WMoP2SbAs (Cm)

WMoP2SbAs was derived from WMoP2As2 (Cm; itself made from WP2 by substitution) by making a 1 + 1 superlattice of As and Sb (100) planes (on the ordered crystal's own axes).

Method
Structure relaxed by r2SCAN in the program VASP. Relaxed separately: PBEsol (VASP) and the machine-learned potential MACE-MPA-0.

Computing times, on virtual CPUs of a shared Intel Xeon server
Method | k-points | One run
r2SCAN (VASP) | 11×7×11 | not given
r2SCAN (GPAW) | 11×7×11 | 10 min on 8 CPUs
PBEsol (VASP) | 11×7×11 | not given
rSCAN (VASP) | 11×7×11 | not given
MACE-MPA-0 | n/a | under 1 s on 1 CPU
One run is the wall time to compute the 6-atom cell from scratch, at fixed geometry with those k-points, plus any analysis of its bands, orbitals and charges, which differs between methods.

The formation energy's elemental references include orthorhombic P. The density of states is a broadened average over interpolated bands, and can be 20% or more from the value at the Fermi level itself.

Structure
{"space_group": "Cm (No. 8)", "abc_angstrom": [11.844, 3.216, 5.4], "angles": [90, 92.16, 90], "sites": [["P", "2a", 0.0657, 0, 0.1236], ["P", "2a", 0.7926, 0, 0.2822], ["Sb", "2a", 0.9341, 0, 0.6298], ["As", "2a", 0.1982, 0, 0.8008], ["Mo", "2a", 0.401, 0, 0.038], ["W", "2a", 0.6085, 0, 0.4595]]}

Properties
Property | r2SCAN | PBEsol | MACE-MPA-0
Formation energy (eV/atom) | −0.128 | −0.191 | −0.131
Volume per atom (Å³) | 17.13 | 16.77 | 17.05
Bulk modulus (GPa) | n/a | n/a | 145
Density of states within 0.4 eV of E_F (states/eV per atom) | 0.39 | 0.41 | n/a

It has no band gap in r2SCAN, and the states at the Fermi level are mainly Mo d and W d.

Stability
At 0 K, MACE-MPA-0 finds no imaginary vibration in a supercell of 12 atoms.